Crystal record: ScTiPbN (P-3m1)

ScTiPbN was derived from ScTiSnN (P-3m1) by replacing Sn by Pb.

Our DFT code relaxed the cell in r2SCAN, with our DFT code's soft PAW datasets, plane waves to 500 eV, Gaussian smearing of 0.1 eV. A copy was also relaxed with the hybrid HSE06 (our DFT code), PBEsol (our DFT code) and the machine-learned potential PET-MAD-S 1.6.

Computing times, on virtual CPUs of a shared AMD EPYC server
Method | k-points | One run
r2SCAN (our DFT code) | 13×13×3 | 46 s on 1 CPU
r2SCAN (VASP) | 13×13×3 | not given
PBEsol (our DFT code) | 13×13×3 | 34 s on 1 CPU
SCAN+rVV10 (VASP) | 13×13×3 | not given
TPSS (VASP) | 13×13×3 | not given
HSE06 (our DFT code) | 11×11×3 | 41 s on 6 CPUs
PET-MAD-S 1.6 | n/a | under 1 s on 1 CPU
PBEsol+DMFT (w2dynamics) | 12×12×2 | not given
One run is the wall time to compute the 8-atom cell from scratch, at fixed geometry with those k-points, plus any analysis of its bands, orbitals and charges, which differs between methods. DMFT's k-points and times are for primitive cells, which can have fewer atoms, and one run covers its bands and all the iterations of its loop.

HSE06 tends to make a metal's bands too wide and its moments too large, so a GGA is often nearer to measurement. The density of states is a broadened average over interpolated bands, and can be 20% or more from the value at the Fermi level itself.

Property | r2SCAN | HSE06 | PBEsol | PET-MAD-S 1.6
Formation energy (eV/atom) | −1.195 | −1.129 | −1.185 | −1.194
Volume per atom (Å³) | 16.30 | 16.12 | 15.91 | 16.24
Bulk modulus (GPa) | 119 | 124 | 122 | 113
Density of states at E_F (states/eV per atom) | 0.45 | 0.37 | 0.45 | n/a
Shear modulus (GPa) | 72 | 79 | 75 | 69
Debye temperature from elasticity (K) | 392 | 409 | 396 | 384
Highest phonon at Γ (cm⁻¹) | n/a | 552 | 569 | 474

It has no band gap in r2SCAN, and the states at the Fermi level are mainly Ti d and Sc d. It has none in HSE06 either. Dynamical mean-field theory (PBEsol+DMFT in w2dynamics; U = 4.6 eV and J = 0.57 eV on Ti d; a static U of 6 eV on N p) describes the paramagnet at 600 K. Such results depend on U and J, and some true Mott insulators stay metals. The paramagnet is a Fermi liquid. It has a mass enhancement of 1.1 and no large unscreened d moment.

At 0 K, PBEsol finds no imaginary vibration at the zone centre.

The crystal is trigonal (P-3m1). Its primitive cell in fractional coordinates:
a, b, c = 3.269, 3.269, 14.087 Å; α, β, γ = 90°, 90°, 120°
N 0 0 0
N 0 0 0.5
Sc 0.3333 0.6667 0.0835
Sc 0.6667 0.3333 0.9165
Ti 0.3333 0.6667 0.4304
Ti 0.6667 0.3333 0.5696
Pb 0.3333 0.6667 0.7391
Pb 0.6667 0.3333 0.2609